Relaxed structures: HfTiMoNi

The outermost plane of Ni on both faces of a (110) film of HfTiMoNi was replaced by Fe, Co or Pt. The film has 16 atoms in its cell. They relaxed, at the in-plane lattice that an earlier step gave it.

A (110) film of HfTiMoNi, about 9 Å thick, relaxed in PBEsol:
16
Lattice="6.2564 0 0 0 4.4239 0 0 0 19.6359" pbc="T T F"
Hf 3.115 2.212 6.46
Mo 4.729 0 6.551
Ti 0.002 2.212 6.635
Ni 1.547 0 6.684
Ti 3.154 0 8.627
Hf 6.237 0 8.748
Mo 1.57 2.212 8.673
Ni 4.672 2.212 8.681
Hf 3.109 2.212 10.888
Ni 1.544 0 10.955
Mo 4.699 0 10.963
Ti 0.026 2.212 11.009
Ti 3.13 0 13.001
Ni 4.675 2.212 12.952
Mo 1.601 2.212 13.085
Hf 6.243 0 13.176

A (110) film of HfTiMoNi, about 9 Å thick, relaxed in r2SCAN:
16
Lattice="6.2564 0 0 0 4.4239 0 0 0 19.6359" pbc="T T F"
Hf 3.11 2.212 6.409
Mo 4.736 0 6.492
Ni 1.547 0 6.65
Ti 0.013 2.212 6.592
Ti 3.145 0 8.608
Hf 6.234 0 8.729
Mo 1.573 2.212 8.669
Ni 4.668 2.212 8.658
Hf 3.106 2.212 10.906
Ni 1.54 0 10.978
Mo 4.701 0 10.967
Ti 0.016 2.212 11.028
Ti 3.141 0 13.044
Ni 4.675 2.212 12.986
Mo 1.608 2.212 13.144
Hf 6.238 0 13.227

A (110) film of HfTiMoNi, about 9 Å thick, with Fe for the outermost Ni, spin-polarized, relaxed in PBEsol:
16
Lattice="6.2564 0 0 0 4.4239 0 0 0 19.7154" pbc="T T F"
Hf 3.109 2.212 6.485
Mo 4.737 0 6.552
Fe 1.57 0 6.732
Ti 0.052 2.212 6.662
Ti 3.108 0 8.645
Mo 1.561 2.212 8.735
Ni 4.663 2.212 8.709
Hf 6.226 0 8.788
Hf 3.098 2.212 10.928
Ni 1.535 0 11.006
Mo 4.689 0 10.98
Ti 6.236 2.212 11.071
Fe 4.698 2.212 12.983
Ti 3.18 0 13.054
Hf 6.237 0 13.231
Mo 1.609 2.212 13.163

A (110) film of HfTiMoNi, about 9 Å thick, with Fe for the outermost Ni, spin-polarized, relaxed in r2SCAN (doubtful):
16
Lattice="6.2564 0 0 0 4.4239 0 0 0 19.7154" pbc="T T F"
Hf 3.133 2.212 6.427
Mo 4.733 0 6.493
Fe 1.537 0 6.563
Ti 0.029 2.212 6.587
Ti 3.129 0 8.647
Mo 1.576 2.212 8.705
Ni 4.667 2.212 8.699
Hf 6.223 0 8.776
Hf 3.095 2.212 10.939
Ni 1.539 0 11.016
Mo 4.704 0 11.011
Ti 0.001 2.212 11.068
Ti 3.157 0 13.128
Mo 1.605 2.212 13.222
Fe 4.665 2.212 13.153
Hf 0.005 0 13.288

A (110) film of HfTiMoNi, about 9 Å thick, with Co for the outermost Ni, spin-polarized, relaxed in PBEsol:
16
Lattice="6.2564 0 0 0 4.4239 0 0 0 19.7154" pbc="T T F"
Hf 3.094 2.212 6.5
Mo 4.736 0 6.57
Ti 0.045 2.212 6.674
Co 1.564 0 6.761
Ti 3.114 0 8.643
Mo 1.564 2.212 8.74
Ni 4.667 2.212 8.713
Hf 6.241 0 8.777
Hf 3.113 2.212 10.938
Ni 1.539 0 11.003
Mo 4.692 0 10.975
Ti 6.242 2.212 11.072
Ti 3.173 0 13.041
Co 4.692 2.212 12.954
Mo 1.608 2.212 13.146
Hf 6.223 0 13.215

A (110) film of HfTiMoNi, about 9 Å thick, with Co for the outermost Ni, spin-polarized, relaxed in r2SCAN (doubtful):
16
Lattice="6.2564 0 0 0 4.4239 0 0 0 19.7154" pbc="T T F"
Mo 4.747 0 6.43
Hf 3.103 2.212 6.452
Ti 0.047 2.212 6.606
Co 1.55 0 6.698
Ti 3.122 0 8.638
Mo 1.57 2.212 8.731
Ni 4.665 2.212 8.696
Hf 6.222 0 8.759
Ni 1.537 0 11.02
Mo 4.698 0 10.984
Hf 3.094 2.212 10.957
Ti 6.25 2.212 11.077
Co 4.678 2.212 13.018
Ti 3.176 0 13.109
Hf 6.231 0 13.263
Mo 1.618 2.212 13.285

A (110) film of HfTiMoNi, about 9 Å thick, with Pt for the outermost Ni, relaxed in PBEsol:
16
Lattice="6.2564 0 0 0 4.4239 0 0 0 19.7154" pbc="T T F"
Hf 3.136 2.212 6.453
Pt 1.531 0 6.576
Mo 4.738 0 6.574
Ti 6.244 2.212 6.636
Ti 3.159 0 8.683
Mo 1.574 2.212 8.71
Ni 4.672 2.212 8.722
Hf 6.227 0 8.804
Hf 3.099 2.212 10.911
Ni 1.544 0 10.993
Mo 4.702 0 11.006
Ti 0.031 2.212 11.033
Ti 3.116 0 13.079
Mo 1.61 2.212 13.142
Pt 4.66 2.212 13.139
Hf 0.008 0 13.262

A (110) film of HfTiMoNi, about 9 Å thick, with Pt for the outermost Ni, relaxed in r2SCAN:
16
Lattice="6.2564 0 0 0 4.4239 0 0 0 19.7154" pbc="T T F"
Hf 3.135 2.212 6.399
Pt 1.533 0 6.542
Mo 4.745 0 6.517
Ti 6.25 2.212 6.592
Ti 3.149 0 8.666
Mo 1.576 2.212 8.705
Ni 4.669 2.212 8.699
Hf 6.225 0 8.788
Hf 3.097 2.212 10.927
Ni 1.541 0 11.017
Mo 4.705 0 11.011
Ti 0.021 2.212 11.05
Ti 3.121 0 13.124
Mo 1.616 2.212 13.199
Pt 4.661 2.212 13.173
Hf 0.007 0 13.316
